Relaxed structures: MgMnAu2

The outermost plane of Mg on both faces of a (110) film of MgMnAu2 was replaced by Al, Zn or Cd. The film has 16 atoms in its cell. They relaxed, at the in-plane lattice that an earlier step gave it.

A (110) film of MgMnAu2, about 9 Å thick, spin-polarized, relaxed in PBEsol:
16
Lattice="4.5207 0 0 0 6.3932 0 0 0 19.781" pbc="T T F"
Mg 2.26 3.197 6.41
Mn 2.26 0 6.53
Au 0 1.531 6.599
Au 0 4.862 6.599
Au 2.26 1.603 8.75
Mn 0 3.197 8.749
Au 2.26 4.79 8.75
Mg 0 0 8.826
Mn 2.26 0 11.032
Au 0 1.593 11.031
Mg 2.26 3.197 10.955
Au 0 4.8 11.031
Au 2.26 1.665 13.182
Au 2.26 4.728 13.182
Mn 0 3.197 13.251
Mg 0 0 13.371

A (110) film of MgMnAu2, about 9 Å thick, spin-polarized, relaxed in r2SCAN:
16
Lattice="4.5207 0 0 0 6.3932 0 0 0 19.781" pbc="T T F"
Mg 2.26 3.197 6.346
Mn 2.26 0 6.45
Au 0 1.573 6.503
Au 0 4.82 6.503
Au 2.26 1.61 8.745
Mn 0 3.197 8.732
Au 2.26 4.783 8.745
Mg 0 0 8.758
Mn 2.26 0 11.049
Au 0 1.587 11.036
Mg 2.26 3.197 11.023
Au 0 4.807 11.036
Au 2.26 1.624 13.278
Mn 0 3.197 13.331
Au 2.26 4.77 13.278
Mg 0 0 13.435

A (110) film of MgMnAu2, about 9 Å thick, with Al for the outermost Mg, spin-polarized, relaxed in PBEsol:
16
Lattice="4.5207 0 0 0 6.3932 0 0 0 19.96" pbc="T T F"
Mn 2.26 0 6.622
Au 0 1.66 6.607
Au 0 4.734 6.607
Al 2.26 3.197 6.721
Mg 0 0 8.777
Au 2.26 1.623 8.892
Mn 0 3.197 8.865
Au 2.26 4.771 8.892
Mn 2.26 0 11.095
Au 0 1.574 11.068
Au 0 4.819 11.068
Mg 2.26 3.197 11.183
Al 0 0 13.239
Mn 0 3.197 13.338
Au 2.26 1.537 13.353
Au 2.26 4.856 13.353

A (110) film of MgMnAu2, about 9 Å thick, with Al for the outermost Mg, spin-polarized, relaxed in r2SCAN:
16
Lattice="4.5207 0 0 0 6.3932 0 0 0 19.96" pbc="T T F"
Mn 2.26 0 6.518
Au 0 1.672 6.525
Au 0 4.721 6.525
Al 2.26 3.197 6.688
Mg 0 0 8.733
Mn 0 3.197 8.831
Au 2.26 1.608 8.885
Au 2.26 4.786 8.885
Mn 2.26 0 11.129
Au 0 1.589 11.075
Au 0 4.804 11.075
Mg 2.26 3.197 11.227
Al 0 0 13.272
Au 2.26 1.524 13.435
Mn 0 3.197 13.442
Au 2.26 4.869 13.435

A (110) film of MgMnAu2, about 9 Å thick, with Zn for the outermost Mg, spin-polarized, relaxed in PBEsol:
16
Lattice="4.5207 0 0 0 6.3932 0 0 0 19.96" pbc="T T F"
Au 0 1.619 6.648
Au 0 4.774 6.648
Mn 2.26 0 6.651
Zn 2.26 3.197 6.731
Mg 0 0 8.815
Mn 0 3.197 8.839
Au 2.26 1.597 8.905
Au 2.26 4.796 8.905
Mn 2.26 0 11.121
Au 0 1.6 11.055
Mg 2.26 3.197 11.145
Au 0 4.794 11.055
Zn 0 0 13.229
Au 2.26 1.577 13.312
Mn 0 3.197 13.309
Au 2.26 4.816 13.312

A (110) film of MgMnAu2, about 9 Å thick, with Zn for the outermost Mg, spin-polarized, relaxed in r2SCAN:
16
Lattice="4.5207 0 0 0 6.3932 0 0 0 19.96" pbc="T T F"
Au 0 1.664 6.532
Au 0 4.729 6.532
Mn 2.26 0 6.561
Zn 2.26 3.197 6.644
Mg 0 0 8.728
Mn 0 3.197 8.802
Au 2.26 1.6 8.908
Au 2.26 4.793 8.908
Au 0 1.597 11.052
Au 0 4.797 11.052
Mn 2.26 0 11.158
Mg 2.26 3.197 11.232
Zn 0 0 13.316
Au 2.26 1.532 13.428
Mn 0 3.197 13.399
Au 2.26 4.861 13.428

A (110) film of MgMnAu2, about 9 Å thick, with Cd for the outermost Mg, spin-polarized, relaxed in PBEsol:
16
Lattice="4.5207 0 0 0 6.3932 0 0 0 19.96" pbc="T T F"
Cd 2.26 3.197 6.467
Mn 2.26 0 6.634
Au 0 1.498 6.627
Au 0 4.895 6.627
Mn 0 3.197 8.79
Mg 0 0 8.863
Au 2.26 1.583 8.908
Au 2.26 4.811 8.908
Au 0 1.614 11.052
Mg 2.26 3.197 11.097
Au 0 4.779 11.052
Mn 2.26 0 11.17
Au 2.26 1.698 13.333
Mn 0 3.197 13.326
Au 2.26 4.695 13.333
Cd 0 0 13.493

A (110) film of MgMnAu2, about 9 Å thick, with Cd for the outermost Mg, spin-polarized, relaxed in r2SCAN:
16
Lattice="4.5207 0 0 0 6.3932 0 0 0 19.96" pbc="T T F"
Cd 2.26 3.197 6.33
Au 0 1.526 6.508
Au 0 4.868 6.508
Mn 2.26 0 6.566
Mn 0 3.197 8.741
Mg 0 0 8.78
Au 2.26 1.594 8.921
Au 2.26 4.799 8.921
Au 0 1.602 11.039
Au 0 4.791 11.039
Mn 2.26 0 11.219
Mg 2.26 3.197 11.18
Mn 0 3.197 13.394
Au 2.26 1.671 13.452
Au 2.26 4.722 13.452
Cd 0 0 13.63
